Relaxed structures: NbN

Biaxial strain was applied to NbN in the (0001) plane. Positive strain is tensile. The atoms and the rest of the lattice relaxed, so that the only stress is the imposed one.

NbN (P63/mmc), -2% biaxial strain in the (0001) plane, relaxed in PBEsol (our DFT code):
{"group": "P6_3/mmc", "cell": {"a": 2.899, "c": 5.57}, "sites": [["N", "2a", 0, 0, 0], ["Nb", "2c", "1/3", "2/3", 0.25]]}

NbN (P63/mmc), -2% biaxial strain in the (0001) plane, relaxed in r2SCAN (our DFT code):
{"group": "P6_3/mmc", "cell": {"a": 2.91, "c": 5.635}, "sites": [["N", "2a", 0, 0, 0], ["Nb", "2c", "1/3", "2/3", 0.25]]}

NbN (P63/mmc), -2% biaxial strain in the (0001) plane, relaxed in PBE (CP2K):
{"group": "P6_3/mmc", "cell": {"a": 2.934, "c": 5.645}, "sites": [["N", "2a", 0, 0, 0], ["Nb", "2c", "1/3", "2/3", 0.25]]}

NbN (P63/mmc), -1% biaxial strain in the (0001) plane, relaxed in PBEsol (our DFT code):
{"group": "P6_3/mmc", "cell": {"a": 2.928, "c": 5.539}, "sites": [["N", "2a", 0, 0, 0], ["Nb", "2c", "1/3", "2/3", 0.25]]}

NbN (P63/mmc), -1% biaxial strain in the (0001) plane, relaxed in r2SCAN (our DFT code):
{"group": "P6_3/mmc", "cell": {"a": 2.94, "c": 5.606}, "sites": [["N", "2a", 0, 0, 0], ["Nb", "2c", "1/3", "2/3", 0.25]]}

NbN (P63/mmc), -1% biaxial strain in the (0001) plane, relaxed in PBE (CP2K):
{"group": "P6_3/mmc", "cell": {"a": 2.964, "c": 5.616}, "sites": [["N", "2a", 0, 0, 0], ["Nb", "2c", "1/3", "2/3", 0.25]]}

NbN (P63/mmc), +1% biaxial strain in the (0001) plane, relaxed in PBEsol (our DFT code):
{"group": "P6_3/mmc", "cell": {"a": 2.988, "c": 5.481}, "sites": [["N", "2a", 0, 0, 0], ["Nb", "2c", "1/3", "2/3", 0.25]]}

NbN (P63/mmc), +1% biaxial strain in the (0001) plane, relaxed in PBE (CP2K):
{"group": "P6_3/mmc", "cell": {"a": 3.024, "c": 5.56}, "sites": [["N", "2a", 0, 0, 0], ["Nb", "2c", "1/3", "2/3", 0.25]]}

NbN (P63/mmc), +2% biaxial strain in the (0001) plane, relaxed in PBEsol (our DFT code):
{"group": "P6_3/mmc", "cell": {"a": 3.017, "c": 5.452}, "sites": [["N", "2a", 0, 0, 0], ["Nb", "2c", "1/3", "2/3", 0.25]]}

NbN (P63/mmc), +2% biaxial strain in the (0001) plane, relaxed in PBE (VASP):
{"group": "P6_3/mmc", "cell": {"a": 3.06, "c": 5.553}, "sites": [["N", "2a", 0, 0, 0], ["Nb", "2c", "1/3", "2/3", 0.25]]}

NbN (P63/mmc), +2% biaxial strain in the (0001) plane, other dimensions held, relaxed in PBEsol (our DFT code):
{"group": "P6_3/mmc", "cell": {"a": 3.017, "c": 5.51}, "sites": [["N", "2a", 0, 0, 0], ["Nb", "2c", "1/3", "2/3", 0.25]]}

NbN (P63/mmc), +2% biaxial strain in the (0001) plane, other dimensions held, relaxed in r2SCAN (our DFT code):
{"group": "P6_3/mmc", "cell": {"a": 3.029, "c": 5.58}, "sites": [["N", "2a", 0, 0, 0], ["Nb", "2c", "1/3", "2/3", 0.25]]}

NbN (P63/mmc), +2% biaxial strain in the (0001) plane, other dimensions held, relaxed in PBE (CP2K):
{"group": "P6_3/mmc", "cell": {"a": 3.054, "c": 5.588}, "sites": [["N", "2a", 0, 0, 0], ["Nb", "2c", "1/3", "2/3", 0.25]]}
